Crystal record: InB3N3P (P3m1)

InB3N3P was modelled from AlB3N3P (P3m1; itself made from BN by substitution) by replacing Al by In.

Structure relaxed by PBE+D3(BJ) in the program VASP.

Computing times, on virtual CPUs of a shared server
Method | k-points | One run
PBE+D3(BJ) (VASP) | 16×16×3 | 2.3 min on 1 CPU
r2SCAN+rVV10 (VASP) | 16×16×3 | 5.3 min on 2 CPUs
One run is the wall time to compute the 8-atom cell from scratch, at fixed geometry with those k-points, plus any analysis of its bands, orbitals and charges, which differs between methods.

The cell's proportions changed by 24% as it relaxed. A machine-learned potential finds that this structure, once disturbed, distorts and gains at least 796 meV per atom. The density of states is a broadened average over interpolated bands, and can be 20% or more from the value at the Fermi level itself. The formation energy's elemental references include orthorhombic P.

Method | Formation energy (eV/atom) | Volume per atom (Å³) | Density of states at E_F (states/eV per atom)
PBE+D3(BJ) | 0.351 | 11.35 | 0.26

It has no band gap in PBE+D3(BJ), and the states at the Fermi level are mainly N p. The tight-binding model GFN1-xTB has no result, as it relaxes the parent to another structure.

In PBE+D3(BJ) it is unstable against its elements.

{"space_group": "P3m1 (No. 156)", "abc_angstrom": [2.685, 2.685, 14.549], "angles": [90, 90, 120], "sites": [["B", "1a", 0, 0, 0.9897], ["B", "1a", 0, 0, 0.4542], ["B", "1b", 0.3333, 0.6667, 0.7663], ["N", "1b", 0.3333, 0.6667, 0.9885], ["N", "1c", 0.6667, 0.3333, 0.196], ["N", "1c", 0.6667, 0.3333, 0.7656], ["In", "1b", 0.3333, 0.6667, 0.3083], ["P", "1b", 0.3333, 0.6667, 0.5315]]}